Crystal record: Ti5Ir (C2/m)

This crystal was derived from Ta5Ir (C2/m) by replacing Ta by Ti.

r2SCAN: meta-GGA DFT, gave the structure
HSE06: hybrid DFT, relaxed for itself
PBEsol: plane-wave DFT, relaxed for itself
PET-MAD-S 1.6: machine-learned potential, relaxed for itself

Computing times, on virtual CPUs of a shared AMD EPYC server
Method | k-points | One run
r2SCAN | 12×12×6 | 88 s on 1 CPU
PBEsol | 12×12×6 | 59 s on 1 CPU
HSE06 | 10×10×5 | 54 s on 6 CPUs
HISS | 10×10×5 | 57 s on 6 CPUs
PET-MAD-S 1.6 | n/a | under 1 s on 1 CPU
One run is the wall time to compute the 6-atom cell from scratch, at fixed geometry with those k-points, plus any analysis of its bands, orbitals and charges, which differs between methods.

HSE06 tends to make a metal's bands too wide and its moments too large, so a GGA is often nearer to measurement. The density of states is a broadened average over interpolated bands, and can be 20% or more from the value at the Fermi level itself.

Formation energy (eV/atom): r2SCAN gives −0.376, HSE06 gives −0.376, PBEsol gives −0.351, PET-MAD-S 1.6 gives −0.406
Volume per atom (Å³): r2SCAN gives 16.20, HSE06 gives 16.17, PBEsol gives 15.71, PET-MAD-S 1.6 gives 16.39
Bulk modulus (GPa): r2SCAN gives 142, PBEsol gives 146, PET-MAD-S 1.6 gives 127
Density of states at E_F (states/eV per atom): r2SCAN gives 1.34, HSE06 gives 0.92, PBEsol gives 1.43
Shear modulus (GPa): r2SCAN gives 66, PBEsol gives 65, PET-MAD-S 1.6 gives 58
Debye temperature from elasticity (K): r2SCAN gives 392, PBEsol gives 387, PET-MAD-S 1.6 gives 371

It has no band gap in r2SCAN, and the states at the Fermi level are mainly Ti d. It has none in HSE06 or HISS either.

At 0 K, PBEsol finds no imaginary vibration at the zone centre.

The crystal is monoclinic (C2/m). Its primitive cell in fractional coordinates:
a, b, c = 5.285, 5.285, 6.664 Å; α, β, γ = 108.92°, 108.92°, 33.7°
Ti 0 0 0
Ti 0.3313 0.3313 0.179
Ti 0.6687 0.6687 0.821
Ti 0.3451 0.3451 0.6526
Ti 0.6549 0.6549 0.3474
Ir 0 0 0.5